Relaxed structures: WRuO4

One point defect at a time was put into WRuO4: O vacancy (next to 2 Ru and 1 W); Ru-on-W antisite. The perfect cell has 24 atoms. Its lattice was held, and the atoms relaxed.

A neutral O vacancy (next to 2 Ru and 1 W) in WRuO4 (Cmmm), 24-atom cell, relaxed in r2SCAN (VASP):
{"group": "Imm2", "cell": {"a": 6.859, "b": 11.303, "c": 6.765}, "sites": [["O", "2a", 0, 0, 0.2814], ["O", "2a", 0, 0, 0.7145], ["O", "2b", 0, 0.5, 0.2875], ["O", "4d", 0, 0.2482, 0.2814], ["O", "4d", 0, 0.2523, 0.7163], ["O", "8e", 0.1999, 0.3786, 0.9922], ["O", "8e", 0.211, 0.1247, 0.0016], ["Ru", "4d", 0, 0.1256, 0.4976], ["Ru", "4d", 0, 0.382, 0.5097], ["W", "2a", 0, 0, 0.9985], ["W", "2b", 0, 0.5, 0.0136], ["W", "4d", 0, 0.242, 0.0021]]}

A neutral O vacancy (next to 2 Ru and 1 W) in WRuO4 (Cmmm), 24-atom cell, relaxed in PBEsol (Quantum ESPRESSO):
{"group": "Imm2", "cell": {"a": 6.85, "b": 11.099, "c": 6.772}, "sites": [["O", "2a", 0, 0, 0.7123], ["O", "2b", 0, 0.5, 0.287], ["O", "2b", 0, 0.5, 0.7177], ["O", "4d", 0, 0.2485, 0.2847], ["O", "4d", 0, 0.2528, 0.718], ["O", "8e", 0.2057, 0.1217, 0.007], ["O", "8e", 0.2137, 0.3754, 0.9984], ["Ru", "4d", 0, 0.119, 0.4919], ["Ru", "4d", 0, 0.3742, 0.5018], ["W", "2a", 0, 0, 0.9871], ["W", "2b", 0, 0.5, 0.0009], ["W", "4d", 0, 0.2553, 0.9978]]}

A neutral Ru-on-W antisite in WRuO4 (Cmmm), 24-atom cell, relaxed in r2SCAN (VASP):
{"group": "Immm", "cell": {"a": 6.765, "b": 6.859, "c": 11.303}, "sites": [["O", "4e", 0.2122, 0.5, 0.5], ["O", "4f", 0.215, 0.5, 0], ["O", "8l", 0, 0.1974, 0.3748], ["O", "8l", 0, 0.2105, 0.1305], ["O", "8m", 0.2159, 0.5, 0.2502], ["Ru", "2a", 0, 0, 0], ["Ru", "4j", 0, 0.5, 0.1256], ["Ru", "4j", 0, 0.5, 0.3789], ["W", "2c", 0, 0, 0.5], ["W", "4i", 0, 0, 0.2388]]}

A neutral Ru-on-W antisite in WRuO4 (Cmmm), 24-atom cell, relaxed in PBEsol (Quantum ESPRESSO):
{"group": "Immm", "cell": {"a": 6.772, "b": 6.85, "c": 11.099}, "sites": [["O", "4e", 0.2117, 0.5, 0.5], ["O", "4f", 0.2154, 0.5, 0], ["O", "8l", 0, 0.2024, 0.3749], ["O", "8l", 0, 0.2133, 0.1296], ["O", "8m", 0.2153, 0.5, 0.2493], ["Ru", "2a", 0, 0, 0], ["Ru", "4j", 0, 0.5, 0.1244], ["Ru", "4j", 0, 0.5, 0.377], ["W", "2c", 0, 0, 0.5], ["W", "4i", 0, 0, 0.2401]]}
